Relaxed structures: TiCu2

The crystal structure of TiCu2 was changed from P6/mmm to Fd-3m or Cmcm. The composition was held, and the atoms and the lattice relaxed within each structure's symmetry.

TiCu2 (P6/mmm), relaxed in SOGGA11 (VASP):
{"group": "P6/mmm", "cell": {"a": 4.353, "c": 2.607}, "sites": [["Cu", "2d", "1/3", "2/3", 0.5], ["Ti", "1a", 0, 0, 0]]}

TiCu2 (Fd-3m), spin-polarized, relaxed in SOGGA11 (VASP):
{"group": "Fd-3m", "origin": 2, "cell": {"a": 7.097}, "sites": [["Cu", "16d", 0, 0, 0.5], ["Ti", "8a", 0.125, 0.125, 0.125]]}

TiCu2 (Cmcm), relaxed in SOGGA11 (VASP):
{"group": "Cmcm", "cell": {"a": 8.178, "b": 4.647, "c": 4.518}, "sites": [["Cu", "8g", 0.1721, 0.3041, 0.25], ["Ti", "4c", 0, 0.2134, 0.75]]}
